Orthorhombic WReS2Te2 from first principles

The starting structure is that of WTe2 (Pmn2_1), with half of the Te replaced by S and half of the W replaced by Re in one ordered arrangement.

The geometry is from r2SCAN+D3(BJ) (VASP, 450 eV cutoff) under symmetry constraints.

Computing times, on virtual CPUs of a shared Intel Xeon server
Method | k-points | One run
r2SCAN+D3(BJ) (VASP) | 10×6×3 | not given
r2SCAN+D3(BJ) (GPAW) | 10×6×3 | 4.9 min on 8 CPUs
LAK (VASP) | 10×6×3 | not given
One run is the wall time to compute the 12-atom cell from scratch, at fixed geometry with those k-points, plus any analysis of its bands, orbitals and charges, which differs between methods.

A machine-learned potential finds that this structure, once disturbed, distorts and gains at least 22 meV per atom. The formation energy's elemental references include the S8 molecule. The density of states is a broadened average over interpolated bands, and can be 20% or more from the value at the Fermi level itself.

Orthorhombic, Pmn21 (No. 31), with a = 3.271 Å, b = 6.032 Å, c = 13.139 Å
S 2a (0, 0.229, 0.4087), 2a (0, 0.267, 0.8692)
Te 2a (0, 0.878, 0.6537), 2a (0, 0.626, 0.1206)
W 2a (0, 0.619, 0.4907)
Re 2a (0, 0.996, 0.0025)

Method | Formation energy (eV/atom) | Volume per atom (Å³) | Density of states within 0.4 eV of E_F (states/eV per atom)
r2SCAN+D3(BJ) | −0.349 | 21.61 | 0.27

It has no band gap in r2SCAN+D3(BJ), and the states at the Fermi level are mainly Re d and W d.